ScPdCu3Ni (R3m)

ScPdCu3Ni was modelled from ScPdNi4 (F-43m) by replacing 75% of the Ni by Cu in an ordered pattern.

r2SCAN: meta-GGA DFT, gave the structure
HSE06: hybrid DFT, relaxed for itself
PBEsol: plane-wave DFT, relaxed for itself
PET-OMat-S: machine-learned potential, relaxed for itself

Computing times, on virtual CPUs of a shared AMD EPYC server
Method | k-points | One run
r2SCAN | 10×10×10 | 1.7 min on 1 CPU
PBEsol | 10×10×10 | 60 s on 1 CPU
HSE06 | 8×8×8 | 84 s on 6 CPUs
PET-OMat-S | n/a | under 1 s on 1 CPU
One run is the wall time to compute the 6-atom cell from scratch, at fixed geometry with those k-points, plus any analysis of its bands, orbitals and charges, which differs between methods.

The properties listed below are for a state with no moment on Ni. HSE06 tends to make a metal's bands too wide and its moments too large, so a GGA is often nearer to measurement. The density of states is a broadened average over interpolated bands, and can be 20% or more from the value at the Fermi level itself.

Trigonal, R3m (No. 160, hexagonal axes), with a = 4.807 Å, c = 11.859 Å
Sc 3a (0, 0, 0.9981)
Cu 9b (0.0015, 0.5007, 0.1256)
Ni 3a (0, 0, 0.6257)
Pd 3a (0, 0, 0.2494)

Property | r2SCAN | HSE06 | PBEsol | PET-OMat-S
Formation energy (eV/atom) | −0.371 | −0.374 | −0.376 | −0.367
Volume per atom (Å³) | 13.18 | 13.49 | 12.97 | 13.52
Bulk modulus (GPa) | n/a | n/a | 162 | 141
Density of states within 0.4 eV of E_F (states/eV per atom) | 0.44 | 0.35 | 0.47 | n/a
Shear modulus (GPa) | n/a | n/a | 73 | 57
Debye temperature from elasticity (K) | n/a | n/a | 414 | 369

It has no band gap in r2SCAN. It has none in HSE06 either.

At 0 K, r2SCAN finds no imaginary vibration at the zone centre. Its r2SCAN energy of mixing from ScPdNi4 and ScPdCu4 in the F-43m structure is −13 meV/atom.